Orthorhombic Ca4HgTe4S from first principles

This crystal was derived from Ca4MgS5 (Immm) by replacing 80% of the S by Te in an ordered pattern, then replacing Mg by Hg.

Method
The geometry is from HSE06 (VASP, 450 eV cutoff) under symmetry constraints. Single-point runs followed with G0W0@r2SCAN (VASP). Values from r2SCAN (VASP) follow a separate relaxation.

Computing times, on virtual CPUs of a shared Intel Xeon server
Method | k-points | One run
HSE06 (VASP) | 3×3×3 | not given
r2SCAN (VASP) | 6×6×6 | not given
MS1 (VASP) | 6×6×6 | not given
GLLB-SC (GPAW) | 6×6×6 | 36 min on 2 CPUs
G0W0@r2SCAN (VASP) | 2×2×2 | not given
evGW0@r2SCAN (VASP) | 2×2×2 | not given
One run is the wall time to compute the 10-atom cell from scratch, at fixed geometry with those k-points, plus any analysis of its bands, orbitals and charges, which differs between methods. Semilocal runs correct the energies, forces and stresses of HSE06 (VASP) for a coarse k-mesh, and a single run's time leaves them out.

A machine-learned potential finds that this structure, once disturbed, distorts and gains at least 13 meV per atom. The G0W0@r2SCAN gap is rough, as its basis and k-mesh aren't fully converged. Spin-orbit coupling is left out of the properties listed below, though the crystal holds Hg and Te. The formation energy's elemental references include the S8 molecule. The HSE06 k-mesh is coarse, which can put its gap about 0.1 eV off.

Structure
data_Ca4HgTe4S
_symmetry_space_group_name_H-M 'Immm'
_symmetry_Int_Tables_number 71
_cell_length_a 4.319
_cell_length_b 6.372
_cell_length_c 21.932
_cell_angle_alpha 90
_cell_angle_beta 90
_cell_angle_gamma 90
loop_
_atom_site_label
_atom_site_fract_x
_atom_site_fract_y
_atom_site_fract_z
Hg1 0 0 0
S1 0 0.5 0
Te1 0.5 0 0.0928
Te2 0 0.5 0.1947
Ca1 0 0 0.202
Ca2 0 0 0.4149

Stability
At 0 K, the machine-learned potential PET-MAD-S 1.6 finds it unstable against strain.

Properties
Method | Band gap (eV) | Formation energy (eV/atom) | Volume per atom (Å³) | Harmonic-mean electron mass (m_e)
HSE06 | 0.87 | −1.487 | 30.18 | n/a
G0W0@r2SCAN | 1.05 | n/a | n/a | n/a
r2SCAN | 0.49 | −1.560 | 30.30 | 0.882

In HSE06 the gap is indirect. The self-consistent evGW0@r2SCAN in the program VASP gives a band gap of 1.14 eV. PBEsol in the program VASP disagrees on the band gap, giving 0.22 eV.